Relaxed structures: InGa2B2P5

Films of InGa2B2P5 with (100) faces were cut to different thicknesses. Each has the bulk's composition, and bare surfaces. Indices refer to the conventional cell of the ordered crystal (I-4m2). The in-plane lattice was held at the bulk's, and all atoms relaxed.

The (100) surface of InGa2B2P5 (I-4m2), 3.6 Å film, relaxed in PBEsol (VASP):
20
Lattice="3.5793 0 0 0 26.849 0 0 0 14.7896" pbc="T T F"
P 0 1.008 3.806
P 0 7.186 4.23
B 0 2.786 4.481
Ga 1.79 5.866 4.637
P 1.79 3.621 4.773
In 1.79 0.016 5.122
Ga 0 8.433 6.122
P 1.79 25.105 6.81
B 0 24.239 6.961
P 1.79 8.999 7.344
P 0 22.424 7.445
B 1.79 10.815 7.829
P 0 11.681 7.979
Ga 1.79 21.857 8.668
In 0 13.441 9.667
P 0 17.045 10.016
Ga 0 19.29 10.153
B 1.79 16.21 10.309
P 1.79 20.611 10.559
P 1.79 14.433 10.984

The (100) surface of InGa2B2P5 (I-4m2), 5.4 Å film, relaxed in PBEsol (VASP):
30
Lattice="3.5793 0 0 0 26.849 0 0 0 16.5792" pbc="T T F"
P 0 6.828 6.147
P 0 11.54 6.216
P 0 17.066 6.318
P 0 1.916 6.424
P 0 23.133 6.443
In 1.79 0.188 6.697
Ga 1.79 5.56 6.744
B 1.79 10.804 6.914
B 1.79 16.278 6.947
Ga 1.79 21.77 6.85
B 0 2.647 8.29
P 1.79 3.777 8.29
Ga 0 7.891 8.29
P 1.79 9.449 8.29
In 0 13.022 8.29
P 1.79 14.9 8.29
Ga 0 18.389 8.29
P 1.79 19.92 8.29
B 0 23.96 8.29
P 1.79 25.052 8.29
B 1.79 16.278 9.632
B 1.79 10.804 9.666
Ga 1.79 21.77 9.729
Ga 1.79 5.56 9.835
In 1.79 0.188 9.882
P 0 23.133 10.136
P 0 1.916 10.155
P 0 17.066 10.261
P 0 6.828 10.432
P 0 11.54 10.363

The (100) surface of InGa2B2P5 (I-4m2), 7.2 Å film, relaxed in PBEsol (VASP):
40
Lattice="3.5793 0 0 0 26.849 0 0 0 18.3688" pbc="T T F"
P 0 23.11 6.008
P 0 16.777 6.183
P 0 2.133 6.424
Ga 1.79 21.795 6.486
P 0 7.019 6.563
P 0 11.369 6.6
In 1.79 0.437 6.685
B 1.79 16.121 6.938
Ga 1.79 5.746 7.157
B 1.79 10.755 7.399
Ga 0 18.463 7.826
P 1.79 19.933 7.812
B 0 24.034 7.779
P 1.79 25.107 7.842
B 0 2.749 8.316
In 0 13.152 8.373
P 1.79 3.842 8.47
P 1.79 14.959 8.462
Ga 0 8.033 8.689
P 1.79 9.532 8.898
P 0 22.956 9.471
Ga 1.79 21.457 9.68
P 0 1.535 9.907
P 0 17.267 9.899
In 1.79 26.576 9.995
B 1.79 16.174 10.053
Ga 1.79 5.038 10.543
P 0 11.682 10.527
P 0 6.508 10.557
B 1.79 10.609 10.59
B 0 24.18 10.97
Ga 0 19.171 11.212
B 0 2.696 11.431
In 0 13.862 11.683
P 1.79 20.444 11.806
P 1.79 24.793 11.768
Ga 0 8.371 11.882
P 1.79 15.558 11.945
P 1.79 3.353 12.186
P 1.79 9.685 12.361
